Relaxed structures: ZrS2

In a sheet of ZrS2, every S atom was replaced by O, Se or Te. Each began in the structure of ZrS2, and the atoms and the in-plane lattice relaxed within its symmetry.

A sheet of ZrS2, relaxed in optB88-vdW (CP2K):
3
Lattice="3.6817 0 0 -1.8409 3.1885 0 0 0 15.9191" pbc="T T F"
S 1.841 1.063 6.503
Zr 0 0 7.96
S 0 2.126 9.416

A sheet of ZrO2, relaxed in LDA (GPAW):
3
Lattice="3.2146 0 0 -1.6073 2.7839 0 0 0 15.3791" pbc="T T F"
O 1.607 0.928 6.746
Zr 0 0 7.69
O 0 1.856 8.633

A sheet of ZrO2, relaxed in optB88-vdW (CP2K):
3
Lattice="3.2848 0 0 -1.6424 2.8447 0 0 0 15.3791" pbc="T T F"
O 1.642 0.948 6.722
Zr 0 0 7.69
O 0 1.896 8.658

A sheet of ZrSe2, relaxed in LDA (GPAW):
3
Lattice="3.7047 0 0 -1.8523 3.2083 0 0 0 16.04" pbc="T T F"
Se 1.852 1.069 6.453
Zr 0 0 8.02
Se 0 2.139 9.587

A sheet of ZrSe2, relaxed in optB88-vdW (CP2K):
3
Lattice="3.804 0 0 -1.902 3.2944 0 0 0 16.04" pbc="T T F"
Se 1.902 1.098 6.429
Zr 0 0 8.02
Se 0 2.196 9.611

A sheet of ZrTe2, relaxed in LDA (GPAW):
3
Lattice="3.8353 0 0 -1.9177 3.3215 0 0 0 16.3021" pbc="T T F"
Te 1.918 1.107 6.351
Zr 0 0 8.151
Te 0 2.214 9.951

A sheet of ZrTe2, relaxed in optB88-vdW (CP2K):
3
Lattice="4.0009 0 0 -2.0005 3.4649 0 0 0 16.3021" pbc="T T F"
Te 2 1.155 6.352
Zr 0 0 8.151
Te 0 2.31 9.95

A sheet of ZrSe2, held on the lattice of ZrS2, relaxed in LDA (GPAW):
3
Lattice="3.6011 0 0 -1.8006 3.1187 0 0 0 15.9191" pbc="T T F"
Se 1.801 1.04 6.342
Zr 0 0 7.96
Se 0 2.079 9.577

A sheet of ZrSe2, held on the lattice of ZrS2, relaxed in optB88-vdW (CP2K):
3
Lattice="3.6818 0 0 -1.8409 3.1885 0 0 0 15.9191" pbc="T T F"
Se 1.841 1.063 6.314
Zr 0 0 7.96
Se 0 2.126 9.606
